Relaxed structures: BaAu2InBi

In BaAu2InBi, one In atom in 5 was replaced by Ga or Cd. All runs used one cell of 25 atoms, in which the atoms and the lattice relaxed.

BaAu2InBi (I-4m2), relaxed in r2SCAN (our DFT code):
{"group": "I-4m2", "cell": {"a": 4.751, "c": 12.256}, "sites": [["Au", "4e", 0, 0, 0.3886], ["Ba", "2a", 0, 0, 0], ["Bi", "2c", 0, 0.5, 0.25], ["In", "2d", 0, 0.5, 0.75]]}

BaAu2InBi (I-4m2), relaxed in PBEsol (our DFT code):
{"group": "I-4m2", "cell": {"a": 4.699, "c": 12.135}, "sites": [["Au", "4e", 0, 0, 0.3888], ["Ba", "2a", 0, 0, 0], ["Bi", "2c", 0, 0.5, 0.25], ["In", "2d", 0, 0.5, 0.75]]}

BaAu2InBi (I-4m2), relaxed in optPBE-vdW (VASP):
{"group": "I-4m2", "cell": {"a": 4.737, "c": 12.814}, "sites": [["Au", "4e", 0, 0, 0.393], ["Ba", "2a", 0, 0, 0], ["Bi", "2c", 0, 0.5, 0.25], ["In", "2d", 0, 0.5, 0.75]]}

BaAu2InBi (I-4m2), relaxed in r2SCAN+SOC (our DFT code):
{"group": "I-4m2", "cell": {"a": 4.772, "c": 12.126}, "sites": [["Au", "4e", 0, 0, 0.3882], ["Ba", "2a", 0, 0, 0], ["Bi", "2c", 0, 0.5, 0.25], ["In", "2d", 0, 0.5, 0.75]]}

BaAu2InBi (I-4m2), relaxed in HSE06 (our DFT code):
{"group": "I-4m2", "cell": {"a": 4.735, "c": 12.385}, "sites": [["Au", "4e", 0, 0, 0.3893], ["Ba", "2a", 0, 0, 0], ["Bi", "2c", 0, 0.5, 0.25], ["In", "2d", 0, 0.5, 0.75]]}

Ga substituting for In in BaAu2InBi (I-4m2), 1 in 5, relaxed in r2SCAN (our DFT code):
{"group": "I-4", "cell": {"a": 10.622, "c": 12.136}, "sites": [["Au", "4f", 0, 0.5, 0.1378], ["Au", "8g", 0.0934, 0.1872, 0.8683], ["Au", "8g", 0.0971, 0.2008, 0.6429], ["Ba", "2d", 0, 0.5, 0.75], ["Ba", "8g", 0.0997, 0.1997, 0.2475], ["Bi", "2b", 0, 0, 0.5], ["Bi", "8g", 0.1018, 0.6985, 0.9993], ["Ga", "2a", 0, 0, 0], ["In", "8g", 0.1021, 0.7017, 0.5003]]}

Ga substituting for In in BaAu2InBi (I-4m2), 1 in 5, relaxed in PBEsol (our DFT code):
{"group": "I-4", "cell": {"a": 10.5, "c": 12.029}, "sites": [["Au", "4f", 0, 0.5, 0.138], ["Au", "8g", 0.0939, 0.1878, 0.8671], ["Au", "8g", 0.0979, 0.2005, 0.6423], ["Ba", "2d", 0, 0.5, 0.75], ["Ba", "8g", 0.0998, 0.2, 0.2478], ["Bi", "2b", 0, 0, 0.5], ["Bi", "8g", 0.1013, 0.6989, 0.9992], ["Ga", "2a", 0, 0, 0], ["In", "8g", 0.1021, 0.7012, 0.5007]]}

Ga substituting for In in BaAu2InBi (I-4m2), 1 in 5, relaxed in optPBE-vdW (VASP):
{"group": "I-4", "cell": {"a": 10.599, "c": 12.676}, "sites": [["Au", "4f", 0, 0.5, 0.1419], ["Au", "8g", 0.0931, 0.1852, 0.8639], ["Au", "8g", 0.0972, 0.2019, 0.6471], ["Ba", "2d", 0, 0.5, 0.75], ["Ba", "8g", 0.1007, 0.2007, 0.249], ["Bi", "2b", 0, 0, 0.5], ["Bi", "8g", 0.1012, 0.6987, 0.999], ["Ga", "2a", 0, 0, 0], ["In", "8g", 0.1022, 0.7017, 0.5001]]}

Ga substituting for In in BaAu2InBi (I-4m2), 1 in 5, relaxed in r2SCAN+SOC (our DFT code):
{"group": "I-4", "cell": {"a": 10.67, "c": 12.002}, "sites": [["Au", "4f", 0, 0.5, 0.1373], ["Au", "8g", 0.0933, 0.1866, 0.8687], ["Au", "8g", 0.0969, 0.201, 0.6421], ["Ba", "2d", 0, 0.5, 0.75], ["Ba", "8g", 0.0994, 0.1995, 0.2475], ["Bi", "2b", 0, 0, 0.5], ["Bi", "8g", 0.1016, 0.6986, 0.9992], ["Ga", "2a", 0, 0, 0], ["In", "8g", 0.1023, 0.7015, 0.5001]]}

Ga substituting for In in BaAu2InBi (I-4m2), 1 in 5, relaxed in HSE06 (our DFT code):
{"group": "I-4", "cell": {"a": 10.586, "c": 12.268}, "sites": [["Au", "4f", 0, 0.5, 0.1384], ["Au", "8g", 0.0942, 0.1889, 0.8666], ["Au", "8g", 0.0979, 0.2006, 0.6425], ["Ba", "2d", 0, 0.5, 0.75], ["Ba", "8g", 0.1, 0.1999, 0.2478], ["Bi", "2b", 0, 0, 0.5], ["Bi", "8g", 0.1014, 0.6992, 0.9995], ["Ga", "2a", 0, 0, 0], ["In", "8g", 0.1015, 0.7013, 0.5003]]}

Cd substituting for In in BaAu2InBi (I-4m2), 1 in 5, relaxed in r2SCAN (our DFT code):
{"group": "I-4", "cell": {"a": 10.618, "c": 12.242}, "sites": [["Au", "4f", 0, 0.5, 0.138], ["Au", "8g", 0.1004, 0.2037, 0.8581], ["Au", "8g", 0.1008, 0.2011, 0.6357], ["Ba", "2d", 0, 0.5, 0.75], ["Ba", "8g", 0.1001, 0.2002, 0.2507], ["Bi", "2b", 0, 0, 0.5], ["Bi", "8g", 0.0988, 0.7048, 0.001], ["Cd", "2a", 0, 0, 0], ["In", "8g", 0.0986, 0.6993, 0.4992]]}

Cd substituting for In in BaAu2InBi (I-4m2), 1 in 5, relaxed in PBEsol (our DFT code):
{"group": "I-4", "cell": {"a": 10.501, "c": 12.116}, "sites": [["Au", "4f", 0, 0.5, 0.1382], ["Au", "8g", 0.1001, 0.2031, 0.8585], ["Au", "8g", 0.101, 0.2013, 0.6361], ["Ba", "2d", 0, 0.5, 0.75], ["Ba", "8g", 0.0999, 0.1997, 0.2506], ["Bi", "2b", 0, 0, 0.5], ["Bi", "8g", 0.0988, 0.7046, 0.0012], ["Cd", "2a", 0, 0, 0], ["In", "8g", 0.0987, 0.6992, 0.4995]]}

Cd substituting for In in BaAu2InBi (I-4m2), 1 in 5, relaxed in optPBE-vdW (VASP):
{"group": "I-4", "cell": {"a": 10.579, "c": 12.817}, "sites": [["Au", "4f", 0, 0.5, 0.1424], ["Au", "8g", 0.1007, 0.204, 0.8535], ["Au", "8g", 0.1012, 0.2008, 0.64], ["Ba", "2d", 0, 0.5, 0.75], ["Ba", "8g", 0.0996, 0.2001, 0.2506], ["Bi", "2b", 0, 0, 0.5], ["Bi", "8g", 0.0988, 0.7057, 0.0006], ["Cd", "2a", 0, 0, 0], ["In", "8g", 0.0982, 0.6987, 0.4997]]}

Cd substituting for In in BaAu2InBi (I-4m2), 1 in 5, relaxed in r2SCAN+SOC (our DFT code):
{"group": "I-4", "cell": {"a": 10.633, "c": 12.173}, "sites": [["Au", "4f", 0, 0.5, 0.1381], ["Au", "8g", 0.1006, 0.201, 0.636], ["Au", "8g", 0.1009, 0.2043, 0.8582], ["Ba", "2d", 0, 0.5, 0.75], ["Ba", "8g", 0.1001, 0.2001, 0.2506], ["Bi", "2b", 0, 0, 0.5], ["Bi", "8g", 0.0989, 0.7045, 0.0008], ["Cd", "2a", 0, 0, 0], ["In", "8g", 0.0984, 0.6994, 0.4989]]}

Cd substituting for In in BaAu2InBi (I-4m2), 1 in 5, relaxed in HSE06 (our DFT code):
{"group": "I-4", "cell": {"a": 10.594, "c": 12.353}, "sites": [["Au", "4f", 0, 0.5, 0.1385], ["Au", "8g", 0.1006, 0.201, 0.6365], ["Au", "8g", 0.1006, 0.2042, 0.8579], ["Ba", "2d", 0, 0.5, 0.75], ["Ba", "8g", 0.1001, 0.2003, 0.2508], ["Bi", "2b", 0, 0, 0.5], ["Bi", "8g", 0.0991, 0.7046, 0.0009], ["Cd", "2a", 0, 0, 0], ["In", "8g", 0.0985, 0.6996, 0.499]]}
